Relaxed structures: GaAl3Sb4

In GaAl3Sb4, every Ga atom was replaced by B or In. Each began in the structure of GaAl3Sb4, and the atoms and the lattice relaxed within its symmetry.

GaAl3Sb4 (R3m), relaxed in SCAN+rVV10 (VASP):
{"group": "R3m", "cell": {"a": 4.348, "c": 42.615}, "sites": [["Al", "3a", 0, 0, 0.0002], ["Al", "3a", 0, 0, 0.2499], ["Al", "3a", 0, 0, 0.4997], ["Ga", "3a", 0, 0, 0.7502], ["Sb", "3a", 0, 0, 0.0629], ["Sb", "3a", 0, 0, 0.3126], ["Sb", "3a", 0, 0, 0.5623], ["Sb", "3a", 0, 0, 0.8122]]}

GaAl3Sb4 (R3m), relaxed in HISS (our DFT code):
{"group": "R3m", "cell": {"a": 4.338, "c": 42.501}, "sites": [["Al", "3a", 0, 0, 0.5003], ["Al", "3a", 0, 0, 0.75], ["Al", "3a", 0, 0, 0.9998], ["Ga", "3a", 0, 0, 0.2499], ["Sb", "3a", 0, 0, 0.1878], ["Sb", "3a", 0, 0, 0.4376], ["Sb", "3a", 0, 0, 0.6874], ["Sb", "3a", 0, 0, 0.9372]]}

GaAl3Sb4 (R3m), relaxed in HSE06 (our DFT code):
{"group": "R3m", "cell": {"a": 4.358, "c": 42.691}, "sites": [["Al", "3a", 0, 0, 0.0001], ["Al", "3a", 0, 0, 0.25], ["Al", "3a", 0, 0, 0.4998], ["Ga", "3a", 0, 0, 0.7501], ["Sb", "3a", 0, 0, 0.0627], ["Sb", "3a", 0, 0, 0.3126], ["Sb", "3a", 0, 0, 0.5624], ["Sb", "3a", 0, 0, 0.8124]]}

GaAl3Sb4 (R3m), relaxed in LDA (CP2K):
{"group": "R3m", "cell": {"a": 4.307, "c": 42.188}, "sites": [["Al", "3a", 0, 0, 0.0002], ["Al", "3a", 0, 0, 0.25], ["Al", "3a", 0, 0, 0.4997], ["Ga", "3a", 0, 0, 0.75], ["Sb", "3a", 0, 0, 0.0628], ["Sb", "3a", 0, 0, 0.3126], ["Sb", "3a", 0, 0, 0.5624], ["Sb", "3a", 0, 0, 0.8123]]}

BAl3Sb4 (R3m), relaxed in SCAN+rVV10 (VASP):
{"group": "R3m", "cell": {"a": 4.2, "c": 41.656}, "sites": [["Al", "3a", 0, 0, 0.004], ["Al", "3a", 0, 0, 0.2501], ["Al", "3a", 0, 0, 0.4964], ["B", "3a", 0, 0, 0.7513], ["Sb", "3a", 0, 0, 0.0681], ["Sb", "3a", 0, 0, 0.3138], ["Sb", "3a", 0, 0, 0.56], ["Sb", "3a", 0, 0, 0.8062]]}

BAl3Sb4 (R3m), relaxed in HISS (our DFT code):
{"group": "R3m", "cell": {"a": 4.18, "c": 41.536}, "sites": [["Al", "3a", 0, 0, 0.5037], ["Al", "3a", 0, 0, 0.7499], ["Al", "3a", 0, 0, 0.996], ["B", "3a", 0, 0, 0.2486], ["Sb", "3a", 0, 0, 0.1939], ["Sb", "3a", 0, 0, 0.44], ["Sb", "3a", 0, 0, 0.6861], ["Sb", "3a", 0, 0, 0.9318]]}

BAl3Sb4 (R3m), relaxed in LDA (CP2K):
{"group": "R3m", "cell": {"a": 4.154, "c": 41.224}, "sites": [["Al", "3a", 0, 0, 0.0041], ["Al", "3a", 0, 0, 0.2502], ["Al", "3a", 0, 0, 0.4963], ["B", "3a", 0, 0, 0.7512], ["Sb", "3a", 0, 0, 0.0682], ["Sb", "3a", 0, 0, 0.3139], ["Sb", "3a", 0, 0, 0.56], ["Sb", "3a", 0, 0, 0.8061]]}

InAl3Sb4 (R3m), relaxed in SCAN+rVV10 (VASP):
{"group": "R3m", "cell": {"a": 4.413, "c": 43.306}, "sites": [["Al", "3a", 0, 0, 0.2498], ["Al", "3a", 0, 0, 0.5015], ["Al", "3a", 0, 0, 0.9982], ["In", "3a", 0, 0, 0.7507], ["Sb", "3a", 0, 0, 0.0596], ["Sb", "3a", 0, 0, 0.3116], ["Sb", "3a", 0, 0, 0.5632], ["Sb", "3a", 0, 0, 0.8154]]}

InAl3Sb4 (R3m), relaxed in HISS (our DFT code):
{"group": "R3m", "cell": {"a": 4.407, "c": 43.221}, "sites": [["Al", "3a", 0, 0, 0.25], ["Al", "3a", 0, 0, 0.5017], ["Al", "3a", 0, 0, 0.9981], ["In", "3a", 0, 0, 0.7504], ["Sb", "3a", 0, 0, 0.0594], ["Sb", "3a", 0, 0, 0.3116], ["Sb", "3a", 0, 0, 0.5634], ["Sb", "3a", 0, 0, 0.8153]]}

InAl3Sb4 (R3m), held on the lattice of GaAl3Sb4, relaxed in r2SCAN (our DFT code):
{"group": "R3m", "cell": {"a": 4.362, "c": 42.71}, "sites": [["Al", "3a", 0, 0, 0.0022], ["Al", "3a", 0, 0, 0.4982], ["Al", "3a", 0, 0, 0.7501], ["In", "3a", 0, 0, 0.2493], ["Sb", "3a", 0, 0, 0.1843], ["Sb", "3a", 0, 0, 0.4365], ["Sb", "3a", 0, 0, 0.6884], ["Sb", "3a", 0, 0, 0.9409]]}

InAl3Sb4 (R3m), held on the lattice of GaAl3Sb4, relaxed in PBEsol (our DFT code):
{"group": "R3m", "cell": {"a": 4.347, "c": 42.56}, "sites": [["Al", "3a", 0, 0, 0.2499], ["Al", "3a", 0, 0, 0.5017], ["Al", "3a", 0, 0, 0.9978], ["In", "3a", 0, 0, 0.7507], ["Sb", "3a", 0, 0, 0.0592], ["Sb", "3a", 0, 0, 0.3116], ["Sb", "3a", 0, 0, 0.5635], ["Sb", "3a", 0, 0, 0.8156]]}

InAl3Sb4 (R3m), held on the lattice of GaAl3Sb4, relaxed in SCAN+rVV10 (VASP):
{"group": "R3m", "cell": {"a": 4.348, "c": 42.601}, "sites": [["Al", "3a", 0, 0, 0.002], ["Al", "3a", 0, 0, 0.4983], ["Al", "3a", 0, 0, 0.7501], ["In", "3a", 0, 0, 0.2495], ["Sb", "3a", 0, 0, 0.1846], ["Sb", "3a", 0, 0, 0.4365], ["Sb", "3a", 0, 0, 0.6883], ["Sb", "3a", 0, 0, 0.9406]]}

InAl3Sb4 (R3m), held on the lattice of GaAl3Sb4, relaxed in HISS (our DFT code):
{"group": "R3m", "cell": {"a": 4.338, "c": 42.492}, "sites": [["Al", "3a", 0, 0, 0.002], ["Al", "3a", 0, 0, 0.4983], ["Al", "3a", 0, 0, 0.7501], ["In", "3a", 0, 0, 0.2494], ["Sb", "3a", 0, 0, 0.1845], ["Sb", "3a", 0, 0, 0.4366], ["Sb", "3a", 0, 0, 0.6884], ["Sb", "3a", 0, 0, 0.9407]]}

InAl3Sb4 (R3m), held on the lattice of GaAl3Sb4, relaxed in HSE06 (our DFT code):
{"group": "R3m", "cell": {"a": 4.358, "c": 42.679}, "sites": [["Al", "3a", 0, 0, 0.0022], ["Al", "3a", 0, 0, 0.4982], ["Al", "3a", 0, 0, 0.7501], ["In", "3a", 0, 0, 0.2494], ["Sb", "3a", 0, 0, 0.1844], ["Sb", "3a", 0, 0, 0.4365], ["Sb", "3a", 0, 0, 0.6884], ["Sb", "3a", 0, 0, 0.9409]]}

InAl3Sb4 (R3m), held on the lattice of GaAl3Sb4, relaxed in LDA (CP2K):
{"group": "R3m", "cell": {"a": 4.308, "c": 42.171}, "sites": [["Al", "3a", 0, 0, 0.0022], ["Al", "3a", 0, 0, 0.4983], ["Al", "3a", 0, 0, 0.7501], ["In", "3a", 0, 0, 0.2493], ["Sb", "3a", 0, 0, 0.1843], ["Sb", "3a", 0, 0, 0.4365], ["Sb", "3a", 0, 0, 0.6884], ["Sb", "3a", 0, 0, 0.9409]]}
